Relaxed structures: ScPdGa

The outermost plane of Ga on both faces of a (001) film of ScPdGa was replaced by Al, Si or In. The film has 12 atoms in its cell. They relaxed, at the in-plane lattice that an earlier step gave it.

A (001) film of ScPdGa, about 8 Å thick, relaxed in PBEsol:
12
Lattice="6.1938 0 0 0 4.3529 0 0 0 19.2928" pbc="T T F"
Ga 2.432 1.088 6.456
Pd 4.872 1.088 6.851
Sc 0.339 3.265 7.257
Sc 3.401 3.265 8.228
Pd 1.381 1.088 8.726
Ga 5.088 1.088 9.278
Ga 1.106 3.265 10.015
Pd 4.812 3.265 10.567
Sc 2.793 1.088 11.064
Sc 5.855 1.088 12.035
Pd 1.322 3.265 12.441
Ga 3.761 3.265 12.836

A (001) film of ScPdGa, about 8 Å thick, with Al for the outermost Ga, relaxed in PBEsol:
12
Lattice="6.1938 0 0 0 4.3529 0 0 0 19.3792" pbc="T T F"
Al 2.457 1.088 6.477
Pd 4.876 1.088 6.898
Sc 0.319 3.265 7.299
Sc 3.406 3.265 8.304
Pd 1.386 1.088 8.709
Ga 5.099 1.088 9.334
Ga 1.095 3.265 10.045
Pd 4.808 3.265 10.67
Sc 2.788 1.088 11.075
Sc 5.874 1.088 12.08
Pd 1.318 3.265 12.481
Al 3.737 3.265 12.902

A (001) film of ScPdGa, about 8 Å thick, with Si for the outermost Ga, relaxed in PBEsol:
12
Lattice="6.1938 0 0 0 4.3529 0 0 0 19.3792" pbc="T T F"
Pd 3.891 1.088 6.584
Si 1.455 1.088 6.866
Sc 5.986 3.265 7.208
Sc 2.817 3.265 8.1
Ga 4.878 1.088 8.805
Pd 1.173 1.088 9.346
Pd 5.021 3.265 10.033
Ga 1.315 3.265 10.574
Sc 3.377 1.088 11.279
Sc 0.207 1.088 12.171
Si 4.739 3.265 12.513
Pd 2.303 3.265 12.795

A (001) film of ScPdGa, about 8 Å thick, with In for the outermost Ga, relaxed in PBEsol:
12
Lattice="6.1938 0 0 0 4.3529 0 0 0 19.3792" pbc="T T F"
In 2.18 1.088 6.217
Pd 4.842 1.088 6.79
Sc 0.201 3.265 7.474
Sc 3.307 3.265 8.206
Pd 1.422 1.088 8.89
Ga 5.039 1.088 9.211
Ga 1.155 3.265 10.168
Pd 4.772 3.265 10.489
Sc 2.887 1.088 11.173
Sc 5.993 1.088 11.905
Pd 1.352 3.265 12.589
In 4.014 3.265 13.162
